Relaxed structures: TiNb3Co8

In TiNb3Co8, one Nb atom in 9 (next to 12 Co and 4 Nb) was replaced by Zr, Sn or Ta. All runs used one cell of 36 atoms, in which the atoms and the lattice relaxed.

Zr substituting for Nb (next to 12 Co and 4 Nb) in TiNb3Co8 (P3m1), 1 in 9, spin-polarized, relaxed in r2SCAN (doubtful):
{"group": "P31m", "cell": {"a": 8.302, "c": 7.795}, "sites": [["Co", "3c", 0, 0.1648, 0.8139], ["Co", "3c", 0, 0.3328, 0.0594], ["Co", "3c", 0, 0.334, 0.5597], ["Co", "3c", 0, 0.5036, 0.309], ["Co", "6d", 0.1636, 0.8295, 0.3083], ["Co", "6d", 0.1701, 0.5023, 0.8152], ["Nb", "1a", 0, 0, 0.1118], ["Nb", "2b", "1/3", "2/3", 0.1232], ["Nb", "2b", "1/3", "2/3", 0.5043], ["Nb", "3c", 0, 0.6586, 0.6212], ["Ti", "3c", 0, 0.6649, 0.0055], ["Zr", "1a", 0, 0, 0.5013]]}

Zr substituting for Nb (next to 12 Co and 4 Nb) in TiNb3Co8 (P3m1), 1 in 9, spin-polarized, relaxed in PBEsol:
{"group": "P31m", "cell": {"a": 8.153, "c": 7.641}, "sites": [["Co", "3c", 0, 0.1654, 0.8142], ["Co", "3c", 0, 0.3339, 0.0606], ["Co", "3c", 0, 0.3357, 0.5597], ["Co", "3c", 0, 0.5027, 0.3106], ["Co", "6d", 0.1651, 0.8295, 0.3085], ["Co", "6d", 0.1685, 0.5016, 0.8124], ["Nb", "1a", 0, 0, 0.1181], ["Nb", "2b", "1/3", "2/3", 0.1238], ["Nb", "2b", "1/3", "2/3", 0.4955], ["Nb", "3c", 0, 0.6615, 0.634], ["Ti", "3c", 0, 0.6661, 0.9998], ["Zr", "1a", 0, 0, 0.4959]]}

Sn substituting for Nb (next to 12 Co and 4 Nb) in TiNb3Co8 (P3m1), 1 in 9, spin-polarized, relaxed in r2SCAN (doubtful):
{"group": "P31m", "cell": {"a": 8.291, "c": 7.795}, "sites": [["Co", "3c", 0, 0.1645, 0.8141], ["Co", "3c", 0, 0.3319, 0.058], ["Co", "3c", 0, 0.3353, 0.5594], ["Co", "3c", 0, 0.5048, 0.307], ["Co", "6d", 0.1642, 0.8299, 0.3082], ["Co", "6d", 0.1698, 0.5028, 0.816], ["Nb", "1a", 0, 0, 0.1176], ["Nb", "2b", "1/3", "2/3", 0.126], ["Nb", "2b", "1/3", "2/3", 0.5056], ["Nb", "3c", 0, 0.6626, 0.6217], ["Sn", "1a", 0, 0, 0.4996], ["Ti", "3c", 0, 0.6653, 0.0028]]}

Sn substituting for Nb (next to 12 Co and 4 Nb) in TiNb3Co8 (P3m1), 1 in 9, spin-polarized, relaxed in PBEsol:
{"group": "P31m", "cell": {"a": 8.144, "c": 7.635}, "sites": [["Co", "3c", 0, 0.1658, 0.8116], ["Co", "3c", 0, 0.329, 0.0583], ["Co", "3c", 0, 0.3437, 0.5598], ["Co", "3c", 0, 0.5024, 0.3037], ["Co", "6d", 0.1659, 0.8298, 0.3099], ["Co", "6d", 0.1685, 0.5024, 0.8143], ["Nb", "1a", 0, 0, 0.1239], ["Nb", "2b", "1/3", "2/3", 0.1303], ["Nb", "2b", "1/3", "2/3", 0.4985], ["Nb", "3c", 0, 0.6637, 0.6318], ["Sn", "1a", 0, 0, 0.4986], ["Ti", "3c", 0, 0.6661, 0.9978]]}

Ta substituting for Nb (next to 12 Co and 4 Nb) in TiNb3Co8 (P3m1), 1 in 9, spin-polarized, relaxed in r2SCAN (doubtful):
{"group": "P31m", "cell": {"a": 8.286, "c": 7.78}, "sites": [["Co", "3c", 0, 0.1637, 0.8128], ["Co", "3c", 0, 0.3322, 0.0588], ["Co", "3c", 0, 0.3326, 0.5604], ["Co", "3c", 0, 0.5035, 0.3077], ["Co", "6d", 0.1627, 0.8301, 0.3089], ["Co", "6d", 0.1696, 0.5029, 0.8151], ["Nb", "1a", 0, 0, 0.1228], ["Nb", "2b", "1/3", "2/3", 0.1255], ["Nb", "2b", "1/3", "2/3", 0.5041], ["Nb", "3c", 0, 0.6651, 0.618], ["Ta", "1a", 0, 0, 0.5041], ["Ti", "3c", 0, 0.6665, 0.0038]]}

Ta substituting for Nb (next to 12 Co and 4 Nb) in TiNb3Co8 (P3m1), 1 in 9, spin-polarized, relaxed in PBEsol:
{"group": "P31m", "cell": {"a": 8.135, "c": 7.621}, "sites": [["Co", "3c", 0, 0.1647, 0.8113], ["Co", "3c", 0, 0.3326, 0.56], ["Co", "3c", 0, 0.3326, 0.0604], ["Co", "3c", 0, 0.5023, 0.3097], ["Co", "6d", 0.1637, 0.8313, 0.3108], ["Co", "6d", 0.1686, 0.5016, 0.8126], ["Nb", "1a", 0, 0, 0.1228], ["Nb", "2b", "1/3", "2/3", 0.1243], ["Nb", "2b", "1/3", "2/3", 0.495], ["Nb", "3c", 0, 0.6649, 0.6315], ["Ta", "1a", 0, 0, 0.4962], ["Ti", "3c", 0, 0.6666, 0.9994]]}
